Relaxed structures: In4Ga3AlSb8

In In4Ga3AlSb8, one Ga atom in 6 (site 2 of 3) was replaced by Si, Cd or Sn. All runs used one cell of 32 atoms, in which the atoms and the lattice relaxed.

In4Ga3AlSb8 (started in Cm), relaxed in BEEF-vdW (VASP):
32
Lattice="0.7009 4.5801 -7.9026 -0.7001 4.5826 7.9041 15.0287 -2.2894 0.0046" pbc="T T T"
Al 15.724 2.29 -7.896
Ga 8.036 2.295 -5.922
Sb 10.738 2.288 -5.688
In 4.207 4.578 -4.941
Sb 7.083 4.585 -4.68
Ga 15.377 0.003 -3.946
Sb 3.049 2.287 -3.713
In 11.546 2.288 -2.96
Sb 14.425 2.294 -2.697
Ga 7.681 0.005 -1.971
Ga 7.682 4.586 -1.97
Sb 10.383 -0.002 -1.736
Sb 10.384 4.579 -1.735
In 3.855 2.288 -0.984
In 3.856 6.869 -0.984
Sb 6.73 2.295 -0.727
Sb 6.731 6.876 -0.726
Al 15.024 2.292 0.007
Sb 2.687 -0.003 0.236
Sb 2.687 4.579 0.237
In 11.2 -0.001 0.991
In 11.201 4.58 0.992
Sb 14.082 0.001 1.243
Sb 14.082 4.582 1.244
Ga 7.336 2.297 1.981
Sb 10.038 2.29 2.215
In 3.506 4.579 2.963
Sb 6.382 4.587 3.223
Ga 14.677 0.005 3.957
Sb 2.349 2.289 4.19
In 10.846 2.289 4.943
Sb 13.725 2.295 5.206

In4Ga3AlSb8 (Cm), relaxed in r2SCAN+rVV10 (our DFT code):
{"group": "Cm", "cell": {"a": 29.327, "b": 4.472, "c": 7.744, "beta": 95.05}, "sites": [["Al", "2a", 0.0003, 0, 0.9998], ["Ga", "2a", 0.0002, 0.5, 0.5001], ["Ga", "2a", 0.25, 0.5, 0.2501], ["Ga", "2a", 0.2503, 0, 0.7502], ["In", "2a", 0.1246, 0, 0.3754], ["In", "2a", 0.1247, 0.5, 0.8744], ["In", "2a", 0.3743, 0, 0.1248], ["In", "2a", 0.3745, 0.5, 0.6247], ["Sb", "2a", 0.0281, 0, 0.3439], ["Sb", "2a", 0.0282, 0.5, 0.8416], ["Sb", "2a", 0.1596, 0.5, 0.2198], ["Sb", "2a", 0.1599, 0, 0.72], ["Sb", "2a", 0.2778, 0, 0.093], ["Sb", "2a", 0.278, 0.5, 0.5925], ["Sb", "2a", 0.4095, 0.5, 0.9699], ["Sb", "2a", 0.4097, 0, 0.4698]]}

In4Ga3AlSb8 (started in Cm), relaxed in HSE06 (our DFT code):
32
Lattice="0.6849 4.4819 -7.7337 -0.6858 4.482 7.7337 14.7611 -2.2425 0.0099" pbc="T T T"
Al 15.444 2.24 -7.721
Ga 7.897 2.241 -5.795
Sb 10.542 2.24 -5.562
In 4.129 4.481 -4.831
Sb 6.947 4.481 -4.579
Ga 0.341 2.241 -3.867
Sb 2.99 2.24 -3.632
In 11.339 2.239 -2.896
Sb 14.158 2.24 -2.644
Ga 7.557 -0.001 -1.928
Ga 7.557 4.481 -1.928
Sb 10.204 -0.002 -1.694
Sb 10.203 4.48 -1.694
In 3.789 2.241 -0.964
In 3.788 6.723 -0.964
Sb 6.606 2.241 -0.713
Sb 6.606 6.723 -0.713
Al 14.759 2.24 0.013
Sb 2.65 0 0.235
Sb 2.65 4.481 0.235
In 10.997 -0.001 0.976
In 10.996 4.481 0.976
Sb 13.816 -0.001 1.23
Sb 13.816 4.481 1.23
Ga 7.211 2.241 1.939
Sb 9.857 2.24 2.171
In 3.443 4.481 2.903
Sb 6.262 4.482 3.155
Ga -0.344 2.241 3.867
Sb 2.304 2.24 4.102
In 10.653 2.239 4.838
Sb 13.473 2.24 5.09

Si substituting for Ga (site 2 of 3) in In4Ga3AlSb8 (Cm), 1 in 6, relaxed in r2SCAN (our DFT code):
32
Lattice="0.6822 4.5249 -7.7497 -0.6805 4.5227 7.7486 14.6951 -2.259 0.0121" pbc="T T T"
Sb 10.484 2.271 -5.575
In 4.109 4.534 -4.836
Sb 6.932 4.515 -4.578
Si 15.012 0.003 -3.818
Sb 2.923 2.263 -3.647
In 11.284 2.246 -2.906
Sb 14.123 2.268 -2.668
Ga 7.535 4.524 -1.929
Sb 10.144 0.004 -1.699
Sb 10.2 4.524 -1.692
In 3.773 2.264 -0.959
In 3.811 6.784 -0.972
Sb 6.597 2.267 -0.73
Sb 6.622 6.783 -0.72
Al 0.016 0.021 0.013
Al 0.015 4.502 0.011
Sb 2.661 -0.009 0.228
Sb 2.656 4.534 0.225
In 10.928 0.006 0.98
In 10.931 4.521 1.01
Sb 13.755 0.004 1.219
Sb 13.779 4.526 1.276
Ga 7.116 2.262 1.941
Ga 7.152 6.787 1.941
Sb 9.777 2.259 2.172
In 3.422 4.515 2.907
Sb 6.242 4.536 3.162
Ga -0.338 2.262 3.85
Sb 2.3 2.263 4.111
In 10.595 2.279 4.84
Sb 13.439 2.261 5.082
Ga 6.814 4.525 5.811

Si substituting for Ga (site 2 of 3) in In4Ga3AlSb8 (Cm), 1 in 6, relaxed in PBEsol (our DFT code) (doubtful: it relaxed to a cell whose proportions differ from the given one's by over 8%):
32
Lattice="0.6854 4.4988 -7.7158 -0.6855 4.5011 7.7171 14.6288 -2.2501 -0.0022" pbc="T T T"
Sb 10.437 2.255 -5.559
In 4.096 4.509 -4.817
Sb 6.905 4.486 -4.564
Si 14.951 0 -3.828
Sb 2.917 2.249 -3.633
In 11.238 2.23 -2.903
Sb 14.064 2.244 -2.667
Ga 7.505 4.497 -1.926
Sb 10.097 0.002 -1.702
Sb 10.162 4.498 -1.693
In 3.76 2.253 -0.956
In 3.801 6.747 -0.965
Sb 6.57 2.253 -0.735
Sb 6.598 6.745 -0.721
Al 0.014 0.025 0.016
Al 0.011 4.475 0.017
Sb 2.653 -0.01 0.224
Sb 2.645 4.51 0.222
In 10.87 0.005 0.966
In 10.878 4.496 1
Sb 13.682 0.001 1.206
Sb 13.71 4.498 1.255
Ga 7.07 2.25 1.926
Ga 7.11 6.75 1.929
Sb 9.723 2.245 2.152
In 3.403 4.492 2.893
Sb 6.209 4.513 3.144
Ga -0.335 2.252 3.83
Sb 2.289 2.251 4.097
In 10.542 2.271 4.806
Sb 13.373 2.257 5.047
Ga 6.771 4.502 5.782

Si substituting for Ga (site 2 of 3) in In4Ga3AlSb8 (Cm), 1 in 6, relaxed in BEEF-vdW (VASP):
32
Lattice="0.7053 4.6029 -7.8939 -0.7052 4.6047 7.8949 15.0007 -2.3017 -0.0067" pbc="T T T"
Ga 8.002 2.307 -5.923
Sb 10.709 2.307 -5.691
In 4.195 4.612 -4.934
Sb 7.076 4.595 -4.676
Si 15.346 -0.002 -3.926
Sb 2.981 2.3 -3.719
In 11.523 2.276 -2.972
Sb 14.425 2.276 -2.725
Ga 7.702 4.605 -1.975
Sb 10.345 0.002 -1.743
Sb 10.426 4.601 -1.736
In 3.842 2.303 -0.976
In 3.888 6.899 -0.983
Sb 6.725 2.311 -0.756
Sb 6.756 6.903 -0.74
Al 0.022 0.03 0.02
Al 0.017 4.571 0.02
Sb 2.704 -0.013 0.226
Sb 2.694 4.611 0.226
In 11.154 0.002 0.982
In 11.159 4.601 1.02
Sb 14.039 -0.001 1.221
Sb 14.069 4.602 1.276
Ga 7.265 2.308 1.967
Sb 9.982 2.295 2.198
In 3.484 4.593 2.955
Sb 6.36 4.622 3.21
Ga -0.334 2.301 3.922
Sb 2.35 2.301 4.192
In 10.808 2.328 4.917
Sb 13.714 2.325 5.168
Ga 6.936 4.612 5.914

Si substituting for Ga (site 2 of 3) in In4Ga3AlSb8 (Cm), 1 in 6, relaxed in r2SCAN+rVV10 (our DFT code):
32
Lattice="0.6766 4.505 -7.7092 -0.6753 4.5039 7.7087 14.6164 -2.25 0.0152" pbc="T T T"
Sb 10.423 2.26 -5.545
In 4.087 4.513 -4.808
Sb 6.896 4.495 -4.551
Si 14.925 0.002 -3.79
Sb 2.905 2.253 -3.627
In 11.225 2.236 -2.889
Sb 14.048 2.261 -2.652
Ga 7.496 4.504 -1.917
Sb 10.09 0.003 -1.689
Sb 10.147 4.504 -1.68
In 3.756 2.255 -0.954
In 3.793 6.755 -0.967
Sb 6.565 2.257 -0.725
Sb 6.59 6.754 -0.715
Al 0.013 0.019 0.013
Al 0.012 4.485 0.012
Sb 2.649 -0.009 0.227
Sb 2.643 4.515 0.224
In 10.869 0.006 0.978
In 10.873 4.501 1.009
Sb 13.681 0.003 1.215
Sb 13.706 4.506 1.276
Ga 7.072 2.253 1.933
Ga 7.109 6.758 1.932
Sb 9.72 2.248 2.162
In 3.405 4.497 2.894
Sb 6.21 4.517 3.147
Ga 14.277 0.002 3.844
Sb 2.286 2.254 4.089
In 10.541 2.269 4.816
Sb 13.369 2.248 5.057
Ga 6.777 4.506 5.783

Si substituting for Ga (site 2 of 3) in In4Ga3AlSb8 (Cm), 1 in 6, relaxed in HSE06 (our DFT code):
32
Lattice="0.6838 4.5035 -7.7657 -0.6864 4.5023 7.7647 14.7027 -2.2555 0.0055" pbc="T T T"
Sb 10.504 2.252 -5.586
In 4.101 4.504 -4.851
Sb 6.922 4.491 -4.592
Sb 2.911 2.251 -3.65
In 11.3 2.236 -2.915
Sb 14.133 2.245 -2.66
Ga 7.536 4.498 -1.941
Sb 10.162 -0.002 -1.703
Sb 10.198 4.498 -1.702
In 3.763 2.252 -0.968
In 3.8 6.753 -0.97
Sb 6.584 2.252 -0.73
Sb 6.61 6.749 -0.719
Al 0.01 0.014 0.008
Al 0.01 4.491 0.006
Sb 2.654 -0.008 0.232
Sb 2.651 4.511 0.231
In 10.941 0.002 0.976
In 10.944 4.497 0.991
Sb 13.764 -0.002 1.223
Sb 13.782 4.499 1.235
Ga 7.133 2.25 1.94
Ga 7.164 6.753 1.943
Sb 9.795 2.247 2.177
In 3.412 4.502 2.912
Sb 6.231 4.511 3.17
Ga -0.332 2.251 3.865
Si 14.318 4.496 3.894
Sb 2.306 2.251 4.126
In 10.607 2.26 4.847
Sb 13.443 2.245 5.108
Ga 6.822 4.502 5.823

Cd substituting for Ga (site 2 of 3) in In4Ga3AlSb8 (Cm), 1 in 6, relaxed in r2SCAN (our DFT code):
32
Lattice="0.6883 4.4833 -7.7458 -0.6859 4.509 7.7609 14.8344 -2.2442 0.0095" pbc="T T T"
Ga 7.942 2.241 -5.806
Sb 10.591 2.236 -5.569
In 4.184 4.494 -4.833
Sb 7.005 4.505 -4.598
Ga 15.136 4.493 -3.824
Sb 3.094 2.239 -3.628
In 11.399 2.277 -2.878
Sb 14.195 2.299 -2.619
Ga 7.604 -0.002 -1.929
Ga 7.541 4.498 -1.929
Sb 10.255 -0.005 -1.698
Sb 10.168 4.495 -1.694
In 3.844 2.247 -0.953
In 3.79 6.749 -0.955
Sb 6.661 2.24 -0.687
Sb 6.622 6.75 -0.702
Al 14.799 2.278 0
Al 14.801 6.729 0.011
Sb 2.637 0.006 0.239
Sb 2.645 4.487 0.248
In 11.08 0.001 0.983
In 11.069 4.509 0.955
Sb 13.902 0.004 1.244
Sb 13.863 4.501 1.164
Ga 7.308 2.255 1.954
Sb 9.943 2.256 2.191
In 3.507 4.501 2.924
Sb 6.333 4.486 3.166
Cd 14.47 4.511 3.883
Sb 2.29 2.254 4.105
In 10.726 2.231 4.885
Sb 13.518 2.204 5.137

Cd substituting for Ga (site 2 of 3) in In4Ga3AlSb8 (Cm), 1 in 6, relaxed in PBEsol (our DFT code) (doubtful: it relaxed to a cell whose proportions differ from the given one's by over 8%):
32
Lattice="0.6849 4.4656 -7.7129 -0.6836 4.4838 7.7236 14.757 -2.2352 0.0091" pbc="T T T"
Sb 10.531 2.227 -5.546
In 4.17 4.472 -4.813
Sb 6.973 4.485 -4.58
Ga 15.057 4.472 -3.812
Sb 3.065 2.23 -3.614
In 11.341 2.267 -2.867
Sb 14.125 2.281 -2.616
Ga 7.556 -0.004 -1.923
Ga 7.488 4.476 -1.924
Sb 10.199 -0.004 -1.692
Sb 10.109 4.475 -1.69
In 3.833 2.235 -0.95
In 3.775 6.716 -0.953
Sb 6.632 2.228 -0.685
Sb 6.588 6.719 -0.702
Al 14.718 2.262 -0.003
Al 14.72 6.696 0.005
Sb 2.625 0.008 0.238
Sb 2.632 4.464 0.245
In 11.013 4.487 0.947
In 11.023 -0.002 0.977
Sb 13.83 0.002 1.24
Sb 13.793 4.478 1.167
Ga 7.262 2.242 1.943
Ga 7.206 6.715 1.941
Sb 9.889 2.245 2.18
In 3.495 4.478 2.91
Sb 6.303 4.462 3.15
Cd 14.393 4.485 3.863
Sb 2.279 2.241 4.084
In 10.672 2.215 4.863
Sb 13.452 2.198 5.105

Cd substituting for Ga (site 2 of 3) in In4Ga3AlSb8 (Cm), 1 in 6, relaxed in BEEF-vdW (VASP):
32
Lattice="0.7079 4.566 -7.914 -0.7057 4.5899 7.9282 15.1215 -2.2854 -0.0024" pbc="T T T"
Ga 8.105 2.282 -5.936
Sb 10.812 2.277 -5.694
In 4.271 4.57 -4.946
Sb 7.145 4.585 -4.698
Ga 15.438 4.58 -3.933
Sb 3.151 2.278 -3.707
In 11.623 2.32 -2.945
Sb 14.476 2.343 -2.678
Ga 7.741 -0.002 -1.977
Ga 7.682 4.582 -1.971
Sb 10.449 -0.005 -1.74
Sb 10.365 4.578 -1.732
In 3.914 2.286 -0.978
In 3.858 6.87 -0.979
Sb 6.784 2.281 -0.701
Sb 6.744 6.874 -0.716
Al 15.087 2.321 -0.02
Al 15.089 6.849 -0.008
Sb 2.676 0.005 0.243
Sb 2.683 4.567 0.25
In 11.298 0.001 0.991
In 11.291 4.589 0.966
Sb 14.179 0.005 1.239
Sb 14.145 4.582 1.168
Ga 7.444 2.293 1.993
Sb 10.137 2.296 2.234
In 3.574 4.584 2.977
Sb 6.452 4.566 3.229
Cd 14.744 4.596 3.945
Sb 2.338 2.293 4.191
In 10.93 2.27 4.984
Sb 13.778 2.249 5.246

Cd substituting for Ga (site 2 of 3) in In4Ga3AlSb8 (Cm), 1 in 6, relaxed in r2SCAN+rVV10 (our DFT code):
32
Lattice="0.6839 4.4588 -7.7021 -0.6811 4.4895 7.7201 14.767 -2.2326 0.0115" pbc="T T T"
Ga 7.901 2.229 -5.772
Sb 10.538 2.223 -5.536
In 4.168 4.472 -4.804
Sb 6.974 4.482 -4.571
Ga 15.066 4.47 -3.8
Sb 3.076 2.227 -3.608
In 11.348 2.267 -2.859
Sb 14.131 2.286 -2.603
Ga 7.568 -0.003 -1.918
Ga 7.501 4.476 -1.916
Sb 10.207 -0.006 -1.688
Sb 10.117 4.473 -1.682
In 3.83 2.236 -0.945
In 3.775 6.716 -0.947
Sb 6.633 2.228 -0.681
Sb 6.592 6.718 -0.695
Al 14.731 2.266 0.003
Al 14.734 6.699 0.017
Sb 2.625 0.007 0.238
Sb 2.633 4.465 0.248
In 11.031 0.001 0.98
In 11.02 4.49 0.953
Sb 13.839 0.005 1.242
Sb 13.801 4.48 1.163
Ga 7.276 2.246 1.946
Sb 9.899 2.246 2.182
In 3.495 4.48 2.911
Sb 6.307 4.464 3.152
Cd 14.405 4.492 3.866
Sb 2.278 2.244 4.083
In 10.681 2.221 4.863
Sb 13.46 2.196 5.109

Cd substituting for Ga (site 2 of 3) in In4Ga3AlSb8 (Cm), 1 in 6, relaxed in HSE06 (our DFT code):
32
Lattice="0.6872 4.4937 -7.7529 -0.694 4.4712 7.7393 14.8713 -2.2527 0.013" pbc="T T T"
Ga 7.965 2.243 -5.809
Sb 10.618 2.24 -5.572
In 4.192 4.486 -4.847
Sb 7.008 4.5 -4.61
Ga 15.176 4.476 -3.844
Sb 3.096 2.244 -3.633
In 11.426 2.268 -2.883
Sb 14.216 2.293 -2.621
Ga 7.625 -0.005 -1.93
Ga 7.557 4.48 -1.943
Sb 10.28 -0.006 -1.698
Sb 10.189 4.483 -1.706
In 3.85 2.233 -0.963
In 3.793 6.725 -0.976
Sb 6.664 2.23 -0.696
Sb 6.622 6.728 -0.723
Al 14.842 2.25 -0.008
Al 14.835 6.688 -0.016
Sb 2.642 0.006 0.238
Sb 2.648 4.473 0.233
In 11.096 4.477 0.937
In 11.11 -0.016 0.978
Sb 13.886 4.473 1.143
Sb 13.929 -0.014 1.233
Ga 7.325 2.232 1.943
Sb 9.965 2.236 2.18
In 3.512 4.471 2.906
Sb 6.333 4.457 3.146
Cd 14.504 4.465 3.863
Sb 2.295 2.234 4.095
In 10.749 2.195 4.869
Sb 13.535 2.169 5.126

Sn substituting for Ga (site 2 of 3) in In4Ga3AlSb8 (Cm), 1 in 6, relaxed in r2SCAN (our DFT code):
32
Lattice="0.6898 4.5256 -7.8024 -0.6952 4.5467 7.8143 14.789 -2.2768 -0.0042" pbc="T T T"
Sb 10.556 2.258 -5.622
In 4.18 4.564 -4.891
Sb 6.999 4.528 -4.628
Sn 15.11 0 -3.885
Sb 3.152 2.255 -3.656
In 11.293 2.272 -2.922
Sb 14.126 2.395 -2.609
Ga 7.51 4.532 -1.95
Sb 10.208 -0.009 -1.713
Sb 10.162 4.531 -1.713
In 3.819 6.806 -0.964
In 3.831 2.263 -0.927
Sb 6.653 2.257 -0.712
Sb 6.639 6.801 -0.714
Al 0.015 0.021 0.009
Al 0.016 4.514 0.019
Sb 2.666 -0.01 0.231
Sb 2.67 4.54 0.235
In 11.002 -0.007 0.974
In 10.954 4.534 0.971
Sb 13.806 4.523 1.1
Sb 13.838 -0.012 1.218
Ga 7.219 2.267 1.956
Ga 7.195 6.803 1.957
Sb 9.878 2.256 2.187
In 3.493 4.496 2.917
Sb 6.314 4.528 3.184
Ga -0.325 2.277 3.874
Sb 2.32 2.268 4.151
In 10.609 2.264 4.887
Sb 13.442 2.138 5.187
Ga 6.849 4.539 5.859

Sn substituting for Ga (site 2 of 3) in In4Ga3AlSb8 (Cm), 1 in 6, relaxed in PBEsol (our DFT code) (doubtful: it relaxed to a cell whose proportions differ from the given one's by over 8%):
32
Lattice="0.6934 4.5216 -7.7646 -0.6943 4.526 7.7671 14.704 -2.2633 -0.0118" pbc="T T T"
Sb 10.497 2.266 -5.603
In 4.159 4.563 -4.872
Sb 6.966 4.525 -4.612
Sn 15.025 -0.001 -3.866
Sb 3.141 2.259 -3.644
In 11.235 2.269 -2.917
Sb 14.056 2.396 -2.616
Ga 7.47 4.522 -1.946
Sb 10.152 -0.001 -1.714
Sb 10.116 4.523 -1.718
In 3.807 6.788 -0.963
In 3.811 2.259 -0.926
Sb 6.621 2.256 -0.718
Sb 6.614 6.788 -0.724
Al 0.014 0.025 0.017
Al 0.016 4.498 0.019
Sb 2.657 -0.008 0.223
Sb 2.662 4.531 0.224
In 10.931 -0.003 0.963
In 10.891 4.527 0.958
Sb 13.728 4.521 1.086
Sb 13.752 -0.002 1.203
Ga 7.168 2.261 1.94
Ga 7.148 6.786 1.937
Sb 9.818 2.255 2.163
In 3.47 4.484 2.895
Sb 6.279 4.519 3.156
Ga -0.322 2.264 3.845
Sb 2.31 2.263 4.126
In 10.543 2.256 4.85
Sb 13.363 2.126 5.148
Ga 6.804 4.525 5.818

Sn substituting for Ga (site 2 of 3) in In4Ga3AlSb8 (Cm), 1 in 6, relaxed in BEEF-vdW (VASP):
32
Lattice="0.6945 4.5967 -7.9766 -0.7044 4.6298 7.995 15.059 -2.3227 0.0048" pbc="T T T"
Ga 8.025 2.291 -5.981
Sb 10.747 2.29 -5.742
In 4.242 4.633 -5.005
Sb 7.117 4.599 -4.72
Sn 15.394 -0.01 -3.986
Sb 3.21 2.284 -3.726
In 11.495 2.298 -2.988
Sb 14.387 2.4 -2.635
Ga 7.648 4.606 -1.988
Sb 10.387 -0.014 -1.743
Sb 10.357 4.603 -1.748
In 3.88 6.921 -0.98
In 3.885 2.303 -0.939
Sb 6.765 2.295 -0.717
Sb 6.755 6.911 -0.713
Al 0.019 0.028 0.011
Al 0.018 4.58 0.029
Sb 2.705 -0.015 0.24
Sb 2.706 4.62 0.249
In 11.203 -0.008 0.995
In 11.146 4.61 0.993
Sb 14.06 4.589 1.123
Sb 14.095 -0.022 1.258
Ga 7.348 2.305 2.003
Sb 10.063 2.292 2.245
In 3.548 4.573 2.981
Sb 6.424 4.604 3.269
Ga -0.321 2.314 3.971
Sb 2.375 2.304 4.254
In 10.806 2.313 4.999
Sb 13.698 2.189 5.335
Ga 6.965 4.622 6

Sn substituting for Ga (site 2 of 3) in In4Ga3AlSb8 (Cm), 1 in 6, relaxed in r2SCAN+rVV10 (our DFT code):
32
Lattice="0.6826 4.4867 -7.773 -0.6912 4.5268 7.7957 14.7138 -2.2674 -0.003" pbc="T T T"
Sb 10.497 2.23 -5.598
In 4.156 4.523 -4.868
Sb 6.961 4.488 -4.606
Sn 15.028 0.009 -3.891
Sb 3.132 2.228 -3.634
In 11.235 2.253 -2.909
Sb 14.051 2.372 -2.58
Ga 7.465 4.5 -1.941
Sb 10.154 -0.014 -1.704
Sb 10.105 4.5 -1.705
In 3.8 6.762 -0.953
In 3.814 2.246 -0.917
Sb 6.622 2.238 -0.703
Sb 6.605 6.751 -0.697
Al 0.013 0.023 0.003
Al 0.015 4.474 0.028
Sb 2.651 -0.014 0.236
Sb 2.658 4.509 0.245
In 10.946 -0.009 0.973
In 10.893 4.502 0.968
Sb 13.73 4.481 1.088
Sb 13.766 -0.023 1.227
Ga 7.18 2.253 1.953
Ga 7.154 6.758 1.962
Sb 9.826 2.239 2.187
In 3.476 4.466 2.916
Sb 6.283 4.497 3.186
Ga -0.329 2.272 3.867
Sb 2.305 2.251 4.145
In 10.562 2.258 4.874
Sb 13.381 2.141 5.174
Ga 6.812 4.515 5.849

Sn substituting for Ga (site 2 of 3) in In4Ga3AlSb8 (Cm), 1 in 6, relaxed in HSE06 (our DFT code):
32
Lattice="0.6907 4.5267 -7.8046 -0.6937 4.5197 7.8003 14.8106 -2.2664 0.0024" pbc="T T T"
Sb 10.583 2.267 -5.62
In 4.178 4.556 -4.894
Sb 6.996 4.529 -4.634
Sb 3.139 2.264 -3.652
In 11.325 2.272 -2.921
Sb 14.151 2.384 -2.611
Ga 7.525 4.52 -1.957
Sb 10.234 -0.002 -1.708
Sb 10.175 4.52 -1.722
In 3.816 6.788 -0.972
In 3.829 2.26 -0.934
Sb 6.649 2.255 -0.711
Sb 6.636 6.786 -0.724
Al 0.016 0.019 0.01
Al 0.017 4.509 0.001
Sb 2.666 -0.004 0.234
Sb 2.672 4.53 0.234
In 11.03 -0.004 0.977
In 10.984 4.524 0.952
Sb 13.826 4.524 1.063
Sb 13.864 -0.002 1.224
Ga 7.221 6.783 1.946
Ga 7.248 2.258 1.953
Sb 9.909 2.257 2.187
In 3.495 4.494 2.914
Sb 6.317 4.514 3.175
Ga -0.323 2.256 3.879
Sn 14.419 4.503 3.9
Sb 2.328 2.262 4.144
In 10.634 2.241 4.888
Sb 13.456 2.112 5.207
Ga 6.873 4.517 5.851
